Relaxed structures: HfSnSi2O8

In HfSnSi2O8, a fraction x of the Sn atoms was replaced by Pb. Every composition used one cell of 24 atoms with 2 of these sites, and the atoms and the lattice relaxed.

HfPbSi2O8 (Cmm2), relaxed in PBE (VASP):
{"group": "Cmm2", "cell": {"a": 6.452, "b": 6.492, "c": 6.107}, "sites": [["Hf", "2a", 0, 0, 0.5137], ["O", "4d", 0.1841, 0.5, 0.5445], ["O", "4d", 0.2059, 0.5, 0.9636], ["O", "4e", 0, 0.1717, 0.2177], ["O", "4e", 0, 0.2011, 0.7739], ["Pb", "2b", 0, 0.5, 0.2413], ["Si", "2a", 0, 0, 0.9831], ["Si", "2b", 0, 0.5, 0.7625]]}
